Relaxed structures: Ge5Si

In strained Ge5Si, one Ge atom in 25 (next to 2 Ge and 2 Si) was replaced by B, In or Sb. All runs used one cell of 30 atoms, in which the atoms and the lattice normal to the strained plane relaxed.

Ge5Si (Cm), under +1% of biaxial strain in the (001) plane, relaxed in PBEsol (GPAW):
{"group": "Cm", "cell": {"a": 6.889, "b": 12.086, "c": 4.036, "beta": 125.77}, "sites": [["Ge", "2a", 0.2423, 0.5, 0.7421], ["Ge", "4b", 0.0001, 0.1662, 0.0003], ["Ge", "4b", 0.2536, 0.1641, 0.7537], ["Si", "2a", 0.0002, 0.5, 0.9999]]}

Ge5Si (Cm), under +1% of biaxial strain in the (001) plane, relaxed in PBE (CP2K):
{"group": "Cm", "cell": {"a": 7.006, "b": 12.086, "c": 4.036, "beta": 125.08}, "sites": [["Ge", "2a", 0.2412, 0.5, 0.741], ["Ge", "4b", 0.0002, 0.1661, 0.0003], ["Ge", "4b", 0.2542, 0.1636, 0.7542], ["Si", "2a", 0.0001, 0.5, 0.9999]]}

B substituting for Ge (next to 2 Ge and 2 Si) in Ge5Si (Cm), under +1% of biaxial strain in the (001) plane, 1 in 25, relaxed in PBEsol (GPAW):
30
Lattice="6.0429 6.0609 -2.7491 6.0429 -6.0609 2.7491 0 -8.0582 -5.4482" pbc="T T T"
Ge 4.095 -3.998 -6.729
Ge 7.991 -3.998 -6.729
Si 6.043 -7.988 -5.468
Si 6.043 -3.755 -5.284
Si 6.043 -0.274 -5.313
B 6.043 -2.002 -4.156
Ge 6.043 1.931 -4.177
Ge 6.043 -10.041 -4.131
Ge 6.043 -5.93 -4.134
Ge 1.943 -6.083 -4.019
Ge 10.143 -6.083 -4.019
Ge 4.282 -2.013 -2.911
Ge 7.804 -2.013 -2.911
Ge 4.05 -10.108 -2.683
Ge 8.036 -10.108 -2.683
Ge 4.034 -6.05 -2.712
Ge 8.052 -6.05 -2.712
Ge 4.038 2.061 -2.746
Ge 8.047 2.061 -2.746
Ge 4.071 -3.965 -1.374
Ge 8.015 -3.965 -1.374
Ge 4.078 -0.021 -1.42
Ge 8.008 -0.021 -1.42
Ge 3.996 -8.066 -1.299
Ge 8.09 -8.066 -1.299
Si 6.043 -8.131 0.018
Si 6.043 -4.051 0.011
Ge 2.05 -0.037 -0.012
Ge 10.035 -0.037 -0.012
Ge 6.043 -6.087 1.36

B substituting for Ge (next to 2 Ge and 2 Si) in Ge5Si (Cm), under +1% of biaxial strain in the (001) plane, 1 in 25, relaxed in PBE (CP2K):
30
Lattice="6.0429 6.0605 -2.8216 6.0429 -6.0605 2.8216 0 -8.0591 -5.595" pbc="T T T"
Ge 4.101 -3.996 -6.907
Ge 7.985 -3.996 -6.907
Si 6.043 -7.991 -5.616
Si 6.043 -0.275 -5.454
Si 6.043 -3.754 -5.427
Ge 6.043 -5.933 -4.251
B 6.043 -2.003 -4.28
Ge 6.043 1.934 -4.287
Ge 6.043 -10.044 -4.248
Ge 1.937 -6.087 -4.123
Ge 10.149 -6.087 -4.123
Ge 4.285 -2.013 -2.992
Ge 7.801 -2.013 -2.992
Ge 4.053 -10.109 -2.756
Ge 8.033 -10.109 -2.756
Ge 4.036 -6.051 -2.786
Ge 8.049 -6.051 -2.786
Ge 4.039 2.062 -2.816
Ge 8.046 2.062 -2.816
Ge 4.086 -0.022 -1.453
Ge 8 -0.022 -1.453
Ge 4.079 -3.964 -1.408
Ge 8.007 -3.964 -1.408
Ge 4.006 -8.066 -1.335
Ge 8.079 -8.066 -1.335
Si 6.043 -8.13 0.02
Si 6.043 -4.051 0.008
Ge 2.049 -0.037 -0.012
Ge 10.037 -0.037 -0.012
Ge 6.043 -6.085 1.388

In substituting for Ge (next to 2 Ge and 2 Si) in Ge5Si (Cm), under +1% of biaxial strain in the (001) plane, 1 in 25, relaxed in PBEsol (GPAW):
30
Lattice="6.0429 6.062 -2.8337 6.0429 -6.062 2.8337 0 -8.0561 -5.6116" pbc="T T T"
Ge 4.07 -4.028 -7.05
Ge 8.016 -4.028 -7.05
Si 6.043 -4.137 -5.671
Si 6.043 0.128 -5.675
Ge 1.985 -8.034 -5.592
Ge 10.101 -8.034 -5.592
Ge 6.043 -6.094 -4.266
In 6.043 -1.995 -4.29
Ge 6.043 2.087 -4.274
Ge 6.043 -10.098 -4.225
Ge 1.986 -5.992 -4.199
Ge 10.1 -5.992 -4.199
Ge 4.006 -10.067 -2.807
Ge 8.08 -10.067 -2.807
Ge 4.032 -6.055 -2.805
Ge 8.054 -6.055 -2.805
Ge 3.967 -2.025 -2.752
Ge 8.119 -2.025 -2.752
Ge 4.035 1.983 -2.817
Ge 8.051 1.983 -2.817
Ge 4.067 -8.059 -1.356
Ge 8.018 -8.059 -1.356
Ge 4.042 -4.042 -1.37
Ge 8.044 -4.042 -1.37
Ge 4.044 -0.006 -1.354
Ge 8.042 -0.006 -1.354
Si 6.043 -8.039 0.026
Si 6.043 -4.031 0.001
Si 6.043 -0.057 0.016
Ge 6.043 -6.024 1.372

In substituting for Ge (next to 2 Ge and 2 Si) in Ge5Si (Cm), under +1% of biaxial strain in the (001) plane, 1 in 25, relaxed in PBE (CP2K):
30
Lattice="6.0429 6.061 -2.9084 6.0429 -6.061 2.9084 0 -8.0579 -5.7659" pbc="T T T"
Ge 4.075 -4.034 -7.239
Ge 8.011 -4.034 -7.239
Si 6.043 -4.147 -5.836
Si 6.043 0.133 -5.839
Ge 1.984 -8.036 -5.746
Ge 10.102 -8.036 -5.746
Ge 6.043 -6.095 -4.389
In 6.043 -1.998 -4.421
Ge 6.043 2.084 -4.399
Ge 6.043 -10.098 -4.35
Ge 1.98 -5.992 -4.313
Ge 10.105 -5.992 -4.313
Ge 4.007 -10.066 -2.885
Ge 8.079 -10.066 -2.885
Ge 4.034 -6.055 -2.881
Ge 8.052 -6.055 -2.881
Ge 4.036 1.981 -2.895
Ge 8.05 1.981 -2.895
Ge 3.974 -2.025 -2.821
Ge 8.112 -2.025 -2.821
Ge 4.07 -8.059 -1.387
Ge 8.015 -8.059 -1.387
Ge 4.049 -4.043 -1.401
Ge 8.037 -4.043 -1.401
Ge 4.05 -0.006 -1.385
Ge 8.035 -0.006 -1.385
Si 6.043 -8.038 0.022
Si 6.043 -4.032 0.003
Si 6.043 -0.055 0.016
Ge 6.043 -6.025 1.402

Sb substituting for Ge (next to 2 Ge and 2 Si) in Ge5Si (Cm), under +1% of biaxial strain in the (001) plane, 1 in 25, relaxed in PBEsol (GPAW):
30
Lattice="6.0429 6.0641 -2.8496 6.0429 -6.0641 2.8496 0 -8.0518 -5.6285" pbc="T T T"
Ge 4.04 -4.01 -7.064
Ge 8.046 -4.01 -7.064
Si 6.043 -4.146 -5.735
Si 6.043 0.152 -5.746
Ge 6.043 -6.073 -4.257
Sb 6.043 -1.996 -4.266
Ge 6.043 2.078 -4.282
Ge 6.043 -10.082 -4.243
Ge 2.003 -6.026 -4.219
Ge 10.083 -6.026 -4.219
Ge 4.031 -10.082 -2.805
Ge 8.055 -10.082 -2.805
Ge 4.033 -6.048 -2.815
Ge 8.053 -6.048 -2.815
Ge 4.035 2.012 -2.839
Ge 8.051 2.012 -2.839
Ge 3.892 -2.013 -2.718
Ge 8.194 -2.013 -2.718
Ge 4.091 -8.064 -1.384
Ge 7.995 -8.064 -1.384
Ge 4.062 -4.063 -1.354
Ge 8.024 -4.063 -1.354
Ge 4.058 0.035 -1.355
Ge 8.028 0.035 -1.355
Si 6.043 -8.057 0.025
Si 6.043 -4.034 0.019
Ge 1.991 0.005 -0.004
Si 6.043 -0.028 0.012
Ge 10.094 0.005 -0.004
Ge 6.043 -6.044 1.38

Sb substituting for Ge (next to 2 Ge and 2 Si) in Ge5Si (Cm), under +1% of biaxial strain in the (001) plane, 1 in 25, relaxed in PBE (CP2K):
30
Lattice="6.0429 6.0647 -2.9383 6.0429 -6.0647 2.9383 0 -8.0507 -5.7998" pbc="T T T"
Ge 4.046 -4.012 -7.279
Ge 8.04 -4.012 -7.279
Si 6.043 -4.145 -5.91
Si 6.043 0.155 -5.924
Si 6.043 -8.077 -5.786
Ge 6.043 -10.077 -4.382
Ge 6.043 -6.069 -4.396
Sb 6.043 -1.992 -4.406
Ge 6.043 2.08 -4.428
Ge 1.998 -6.023 -4.347
Ge 10.088 -6.023 -4.347
Ge 4.032 -10.081 -2.89
Ge 8.053 -10.081 -2.89
Ge 4.035 -6.047 -2.897
Ge 8.051 -6.047 -2.897
Ge 4.038 2.011 -2.926
Ge 8.048 2.011 -2.926
Ge 3.894 -2.014 -2.796
Ge 8.192 -2.014 -2.796
Ge 4.096 -8.065 -1.421
Ge 7.99 -8.065 -1.421
Ge 4.068 -4.066 -1.391
Ge 8.018 -4.066 -1.391
Ge 4.064 0.035 -1.393
Ge 8.022 0.035 -1.393
Si 6.043 -8.056 0.027
Si 6.043 -4.034 0.024
Ge 1.988 0.005 -0.001
Ge 10.098 0.005 -0.001
Ge 6.043 -6.043 1.417
